Relaxed structures: PdCuAl2

In PdCuAl2, one Cu atom in 8 was replaced by Co or Pt. All runs used one cell of 32 atoms, in which the atoms and the lattice relaxed.

PdCuAl2 (P4/mmm), relaxed in r2SCAN:
{"group": "P4/mmm", "cell": {"a": 4.22, "c": 3.056}, "sites": [["Al", "2e", 0, 0.5, 0.5], ["Cu", "1c", 0.5, 0.5, 0], ["Pd", "1a", 0, 0, 0]]}

Co substituting for Cu in PdCuAl2 (P4/mmm), 1 in 8, relaxed in r2SCAN:
{"group": "I4/mmm", "cell": {"a": 8.442, "c": 12.131}, "sites": [["Al", "16n", 0, 0.2439, 0.3779], ["Al", "16n", 0, 0.2507, 0.1259], ["Co", "2b", 0, 0, 0.5], ["Cu", "2a", 0, 0, 0], ["Cu", "4c", 0, 0.5, 0], ["Cu", "4d", 0, 0.5, 0.25], ["Cu", "4e", 0, 0, 0.2508], ["Pd", "8f", 0.25, 0.25, 0.25], ["Pd", "8h", 0.2485, 0.2485, 0]]}

Pt substituting for Cu in PdCuAl2 (P4/mmm), 1 in 8, relaxed in r2SCAN:
{"group": "I4/mmm", "cell": {"a": 8.495, "c": 12.145}, "sites": [["Al", "16n", 0, 0.2505, 0.1261], ["Al", "16n", 0, 0.2523, 0.3751], ["Cu", "2a", 0, 0, 0], ["Cu", "4c", 0, 0.5, 0], ["Cu", "4d", 0, 0.5, 0.25], ["Cu", "4e", 0, 0, 0.2494], ["Pd", "8f", 0.25, 0.25, 0.25], ["Pd", "8h", 0.2454, 0.2454, 0], ["Pt", "2b", 0, 0, 0.5]]}
